Relaxed structures: MgZnO2

A uniaxial stress strained MgZnO2 along [110]. Positive strain is tensile. Indices refer to the conventional cell of the ordered crystal (P4/mmm). On the cubic axes of the simpler crystal in which Mg and Zn aren't told apart, [110] is of the type <100>. The atoms and the rest of the lattice relaxed, so that the only stress is the imposed one.

MgZnO2 (P4/mmm), relaxed in SCAN+rVV10 (VASP):
{"group": "P4/mmm", "cell": {"a": 2.99, "c": 4.214}, "sites": [["Mg", "1d", 0.5, 0.5, 0.5], ["O", "1b", 0, 0, 0.5], ["O", "1c", 0.5, 0.5, 0], ["Zn", "1a", 0, 0, 0]]}

MgZnO2 (P4/mmm), -1% uniaxial strain along [110], relaxed in r2SCAN (VASP):
{"group": "Cmmm", "cell": {"a": 4.201, "b": 4.257, "c": 4.248}, "sites": [["Mg", "2c", 0, 0.5, 0.5], ["O", "2b", 0, 0.5, 0], ["O", "2d", 0, 0, 0.5], ["Zn", "2a", 0, 0, 0]]}

MgZnO2 (P4/mmm), -1% uniaxial strain along [110], relaxed in PBEsol (Quantum ESPRESSO):
{"group": "Cmmm", "cell": {"a": 4.203, "b": 4.26, "c": 4.25}, "sites": [["Mg", "2c", 0, 0.5, 0.5], ["O", "2b", 0, 0.5, 0], ["O", "2d", 0, 0, 0.5], ["Zn", "2a", 0, 0, 0]]}

MgZnO2 (P4/mmm), -1% uniaxial strain along [110], relaxed in LDA (VASP):
{"group": "Cmmm", "cell": {"a": 4.158, "b": 4.213, "c": 4.202}, "sites": [["Mg", "2c", 0, 0.5, 0.5], ["O", "2b", 0, 0.5, 0], ["O", "2d", 0, 0, 0.5], ["Zn", "2a", 0, 0, 0]]}

MgZnO2 (P4/mmm), -1% uniaxial strain along [110], relaxed in SCAN+rVV10 (VASP):
{"group": "Cmmm", "cell": {"a": 4.186, "b": 4.243, "c": 4.225}, "sites": [["Mg", "2c", 0, 0.5, 0.5], ["O", "2b", 0, 0.5, 0], ["O", "2d", 0, 0, 0.5], ["Zn", "2a", 0, 0, 0]]}

MgZnO2 (P4/mmm), -1% uniaxial strain along [110], relaxed in PBEsol+D3(BJ) (SIESTA):
{"group": "Cmmm", "cell": {"a": 4.171, "b": 4.224, "c": 4.224}, "sites": [["Mg", "2c", 0, 0.5, 0.5], ["O", "2b", 0, 0.5, 0], ["O", "2d", 0, 0, 0.5], ["Zn", "2a", 0, 0, 0]]}

MgZnO2 (P4/mmm), -0.5% uniaxial strain along [110], relaxed in r2SCAN (VASP):
{"group": "Cmmm", "cell": {"a": 4.222, "b": 4.25, "c": 4.241}, "sites": [["Mg", "2c", 0, 0.5, 0.5], ["O", "2b", 0, 0.5, 0], ["O", "2d", 0, 0, 0.5], ["Zn", "2a", 0, 0, 0]]}

MgZnO2 (P4/mmm), -0.5% uniaxial strain along [110], relaxed in PBEsol (Quantum ESPRESSO):
{"group": "Cmmm", "cell": {"a": 4.225, "b": 4.253, "c": 4.243}, "sites": [["Mg", "2c", 0, 0.5, 0.5], ["O", "2b", 0, 0.5, 0], ["O", "2d", 0, 0, 0.5], ["Zn", "2a", 0, 0, 0]]}

MgZnO2 (P4/mmm), -0.5% uniaxial strain along [110], relaxed in LDA (VASP):
{"group": "Cmmm", "cell": {"a": 4.179, "b": 4.206, "c": 4.196}, "sites": [["Mg", "2c", 0, 0.5, 0.5], ["O", "2b", 0, 0.5, 0], ["O", "2d", 0, 0, 0.5], ["Zn", "2a", 0, 0, 0]]}

MgZnO2 (P4/mmm), -0.5% uniaxial strain along [110], relaxed in SCAN+rVV10 (VASP):
{"group": "Cmmm", "cell": {"a": 4.207, "b": 4.236, "c": 4.219}, "sites": [["Mg", "2c", 0, 0.5, 0.5], ["O", "2b", 0, 0.5, 0], ["O", "2d", 0, 0, 0.5], ["Zn", "2a", 0, 0, 0]]}

MgZnO2 (P4/mmm), -0.5% uniaxial strain along [110], relaxed in PBEsol+D3(BJ) (SIESTA):
{"group": "Cmmm", "cell": {"a": 4.192, "b": 4.22, "c": 4.218}, "sites": [["Mg", "2c", 0, 0.5, 0.5], ["O", "2b", 0, 0.5, 0], ["O", "2d", 0, 0, 0.5], ["Zn", "2a", 0, 0, 0]]}

MgZnO2 (P4/mmm), +0.5% uniaxial strain along [110], relaxed in r2SCAN (VASP):
{"group": "Cmmm", "cell": {"a": 4.237, "b": 4.265, "c": 4.228}, "sites": [["Mg", "2c", 0, 0.5, 0.5], ["O", "2b", 0, 0.5, 0], ["O", "2d", 0, 0, 0.5], ["Zn", "2a", 0, 0, 0]]}

MgZnO2 (P4/mmm), +0.5% uniaxial strain along [110], relaxed in PBEsol (Quantum ESPRESSO):
{"group": "Cmmm", "cell": {"a": 4.239, "b": 4.267, "c": 4.231}, "sites": [["Mg", "2c", 0, 0.5, 0.5], ["O", "2b", 0, 0.5, 0], ["O", "2d", 0, 0, 0.5], ["Zn", "2a", 0, 0, 0]]}

MgZnO2 (P4/mmm), +0.5% uniaxial strain along [110], relaxed in LDA (VASP):
{"group": "Cmmm", "cell": {"a": 4.193, "b": 4.221, "c": 4.184}, "sites": [["Mg", "2c", 0, 0.5, 0.5], ["O", "2b", 0, 0.5, 0], ["O", "2d", 0, 0, 0.5], ["Zn", "2a", 0, 0, 0]]}

MgZnO2 (P4/mmm), +0.5% uniaxial strain along [110], relaxed in SCAN+rVV10 (VASP):
{"group": "Cmmm", "cell": {"a": 4.221, "b": 4.25, "c": 4.208}, "sites": [["Mg", "2c", 0, 0.5, 0.5], ["O", "2b", 0, 0.5, 0], ["O", "2d", 0, 0, 0.5], ["Zn", "2a", 0, 0, 0]]}

MgZnO2 (P4/mmm), +0.5% uniaxial strain along [110], relaxed in PBEsol+D3(BJ) (SIESTA):
{"group": "Cmmm", "cell": {"a": 4.207, "b": 4.234, "c": 4.209}, "sites": [["Mg", "2c", 0, 0.5, 0.5], ["O", "2b", 0, 0.5, 0], ["O", "2d", 0, 0, 0.5], ["Zn", "2a", 0, 0, 0]]}

MgZnO2 (P4/mmm), +1% uniaxial strain along [110], relaxed in r2SCAN (VASP):
{"group": "Cmmm", "cell": {"a": 4.23, "b": 4.286, "c": 4.222}, "sites": [["Mg", "2c", 0, 0.5, 0.5], ["O", "2b", 0, 0.5, 0], ["O", "2d", 0, 0, 0.5], ["Zn", "2a", 0, 0, 0]]}

MgZnO2 (P4/mmm), +1% uniaxial strain along [110], relaxed in PBEsol (Quantum ESPRESSO):
{"group": "Cmmm", "cell": {"a": 4.233, "b": 4.288, "c": 4.225}, "sites": [["Mg", "2c", 0, 0.5, 0.5], ["O", "2b", 0, 0.5, 0], ["O", "2d", 0, 0, 0.5], ["Zn", "2a", 0, 0, 0]]}

MgZnO2 (P4/mmm), +1% uniaxial strain along [110], relaxed in LDA (VASP):
{"group": "Cmmm", "cell": {"a": 4.187, "b": 4.242, "c": 4.178}, "sites": [["Mg", "2c", 0, 0.5, 0.5], ["O", "2b", 0, 0.5, 0], ["O", "2d", 0, 0, 0.5], ["Zn", "2a", 0, 0, 0]]}

MgZnO2 (P4/mmm), +1% uniaxial strain along [110], relaxed in SCAN+rVV10 (VASP):
{"group": "Cmmm", "cell": {"a": 4.214, "b": 4.271, "c": 4.203}, "sites": [["Mg", "2c", 0, 0.5, 0.5], ["O", "2b", 0, 0.5, 0], ["O", "2d", 0, 0, 0.5], ["Zn", "2a", 0, 0, 0]]}

MgZnO2 (P4/mmm), +1% uniaxial strain along [110], relaxed in PBEsol+D3(BJ) (SIESTA):
{"group": "Cmmm", "cell": {"a": 4.202, "b": 4.255, "c": 4.204}, "sites": [["Mg", "2c", 0, 0.5, 0.5], ["O", "2b", 0, 0.5, 0], ["O", "2d", 0, 0, 0.5], ["Zn", "2a", 0, 0, 0]]}

MgZnO2 (P4/mmm), +1% uniaxial strain along [110], other dimensions held, relaxed in r2SCAN (VASP):
{"group": "Cmmm", "cell": {"a": 4.244, "b": 4.286, "c": 4.234}, "sites": [["Mg", "2c", 0, 0.5, 0.5], ["O", "2b", 0, 0.5, 0], ["O", "2d", 0, 0, 0.5], ["Zn", "2a", 0, 0, 0]]}

MgZnO2 (P4/mmm), +1% uniaxial strain along [110], other dimensions held, relaxed in PBEsol (Quantum ESPRESSO):
{"group": "Cmmm", "cell": {"a": 4.246, "b": 4.288, "c": 4.237}, "sites": [["Mg", "2c", 0, 0.5, 0.5], ["O", "2b", 0, 0.5, 0], ["O", "2d", 0, 0, 0.5], ["Zn", "2a", 0, 0, 0]]}

MgZnO2 (P4/mmm), +1% uniaxial strain along [110], other dimensions held, relaxed in LDA (VASP):
{"group": "Cmmm", "cell": {"a": 4.2, "b": 4.242, "c": 4.19}, "sites": [["Mg", "2c", 0, 0.5, 0.5], ["O", "2b", 0, 0.5, 0], ["O", "2d", 0, 0, 0.5], ["Zn", "2a", 0, 0, 0]]}

MgZnO2 (P4/mmm), +1% uniaxial strain along [110], other dimensions held, relaxed in SCAN+rVV10 (VASP):
{"group": "Cmmm", "cell": {"a": 4.229, "b": 4.271, "c": 4.214}, "sites": [["Mg", "2c", 0, 0.5, 0.5], ["O", "2b", 0, 0.5, 0], ["O", "2d", 0, 0, 0.5], ["Zn", "2a", 0, 0, 0]]}

MgZnO2 (P4/mmm), +1% uniaxial strain along [110], other dimensions held, relaxed in PBEsol+D3(BJ) (SIESTA):
{"group": "Cmmm", "cell": {"a": 4.213, "b": 4.255, "c": 4.214}, "sites": [["Mg", "2c", 0, 0.5, 0.5], ["O", "2b", 0, 0.5, 0], ["O", "2d", 0, 0, 0.5], ["Zn", "2a", 0, 0, 0]]}
